In3NiAl3Ge2 (P-62m)

This crystal was built from Mg3CuAl3Ge2 (P-62m) by replacing Mg by In, then replacing Cu by Ni.

How was it computed?
Structure relaxed by r2SCAN in a DFT program. Relaxed separately: the hybrid HSE06 and PBEsol.

Computing times, on virtual CPUs of a shared AMD EPYC server
Method | k-points | One run
r2SCAN | 5×5×8 | 44 s on 1 CPU
PBEsol | 5×5×8 | 32 s on 1 CPU
HSE06 | 5×5×8 | 82 s on 4 CPUs
One run is the wall time to compute the 9-atom cell from scratch, at fixed geometry with those k-points, plus any analysis of its bands, orbitals and charges, which differs between methods.

r2SCAN: This metal's shear constants change too much with the k-mesh or smearing to give. The properties listed below are for a state with no moment on Ni. HSE06 tends to make a metal's bands too wide and its moments too large, so a GGA is often nearer to measurement. The density of states is a broadened average over interpolated bands, and can be 20% or more from the value at the Fermi level itself.

Where are the atoms?
The crystal is hexagonal (P-62m). Its primitive cell in JSON:
{"lattice_angstrom": [[6.9104, 0.0, 0.0], [-3.4552, 5.9846, 0.0], [0.0, 0.0, 4.0652]], "species": ["In", "In", "In", "Al", "Al", "Al", "Ni", "Ge", "Ge"], "fractional": [[0.0, 0.6218, 0.0], [0.6218, 0.0, 0.0], [0.3782, 0.3782, 0.0], [0.0, 0.2329, 0.5], [0.2329, 0.0, 0.5], [0.7671, 0.7671, 0.5], [0.0, 0.0, 0.0], [0.6667, 0.3333, 0.5], [0.3333, 0.6667, 0.5]]}

What is known of its stability?
At 0 K, PBEsol finds no imaginary vibration at the zone centre.

What does the calculation predict?
Formation energy (eV/atom): r2SCAN gives −0.026, HSE06 gives −0.046, PBEsol gives −0.071
Volume per atom (Å³): r2SCAN gives 18.68, HSE06 gives 18.74, PBEsol gives 18.47
Bulk modulus (GPa): r2SCAN gives 76, HSE06 gives 75, PBEsol gives 77
Density of states at E_F (states/eV per atom): r2SCAN gives 0.32, HSE06 gives 0.28, PBEsol gives 0.33

It has no band gap in r2SCAN. It has none in HSE06 either.